Relaxed structures: MgHfN2

A uniaxial stress strained MgHfN2 along [100]. Positive strain is tensile. The atoms and the rest of the lattice relaxed, so that the only stress is the imposed one.

MgHfN2 (I41/amd), +1.2% uniaxial strain along [100], relaxed in r2SCAN (VASP):
{"group": "Imma", "cell": {"a": 4.395, "b": 4.459, "c": 9.084}, "sites": [["Hf", "4e", 0, 0.25, 0.8754], ["Mg", "4e", 0, 0.25, 0.3741], ["N", "4e", 0, 0.25, 0.1152], ["N", "4e", 0, 0.25, 0.6352]]}

MgHfN2 (I41/amd), +1.2% uniaxial strain along [100], relaxed in PBEsol (Quantum ESPRESSO):
{"group": "Imma", "cell": {"a": 4.401, "b": 4.465, "c": 9.086}, "sites": [["Hf", "4e", 0, 0.25, 0.8754], ["Mg", "4e", 0, 0.25, 0.3741], ["N", "4e", 0, 0.25, 0.1154], ["N", "4e", 0, 0.25, 0.635]]}

MgHfN2 (I41/amd), +2.4% uniaxial strain along [100], relaxed in r2SCAN (VASP):
{"group": "Imma", "cell": {"a": 4.385, "b": 4.511, "c": 9.052}, "sites": [["Hf", "4e", 0, 0.25, 0.8759], ["Mg", "4e", 0, 0.25, 0.3733], ["N", "4e", 0, 0.25, 0.1157], ["N", "4e", 0, 0.25, 0.6349]]}

MgHfN2 (I41/amd), +2.4% uniaxial strain along [100], relaxed in PBEsol (Quantum ESPRESSO):
{"group": "Imma", "cell": {"a": 4.391, "b": 4.518, "c": 9.055}, "sites": [["Hf", "4e", 0, 0.25, 0.8758], ["Mg", "4e", 0, 0.25, 0.3733], ["N", "4e", 0, 0.25, 0.1159], ["N", "4e", 0, 0.25, 0.6348]]}

MgHfN2 (I41/amd), +3.6% uniaxial strain along [100], relaxed in r2SCAN (VASP):
{"group": "Imma", "cell": {"a": 4.375, "b": 4.564, "c": 9.023}, "sites": [["Hf", "4e", 0, 0.25, 0.8763], ["Mg", "4e", 0, 0.25, 0.3726], ["N", "4e", 0, 0.25, 0.1162], ["N", "4e", 0, 0.25, 0.6347]]}

MgHfN2 (I41/amd), +3.6% uniaxial strain along [100], relaxed in PBEsol (Quantum ESPRESSO):
{"group": "Imma", "cell": {"a": 4.382, "b": 4.57, "c": 9.027}, "sites": [["Hf", "4e", 0, 0.25, 0.8762], ["Mg", "4e", 0, 0.25, 0.3726], ["N", "4e", 0, 0.25, 0.1164], ["N", "4e", 0, 0.25, 0.6346]]}

MgHfN2 (I41/amd), +3.6% uniaxial strain along [100], other dimensions held, relaxed in r2SCAN (VASP):
{"group": "Imma", "cell": {"a": 4.406, "b": 4.564, "c": 9.118}, "sites": [["Hf", "4e", 0, 0.25, 0.8761], ["Mg", "4e", 0, 0.25, 0.3728], ["N", "4e", 0, 0.25, 0.1149], ["N", "4e", 0, 0.25, 0.6359]]}

MgHfN2 (I41/amd), +3.6% uniaxial strain along [100], other dimensions held, relaxed in PBEsol (Quantum ESPRESSO):
{"group": "Imma", "cell": {"a": 4.412, "b": 4.57, "c": 9.119}, "sites": [["Hf", "4e", 0, 0.25, 0.876], ["Mg", "4e", 0, 0.25, 0.3729], ["N", "4e", 0, 0.25, 0.1152], ["N", "4e", 0, 0.25, 0.6357]]}
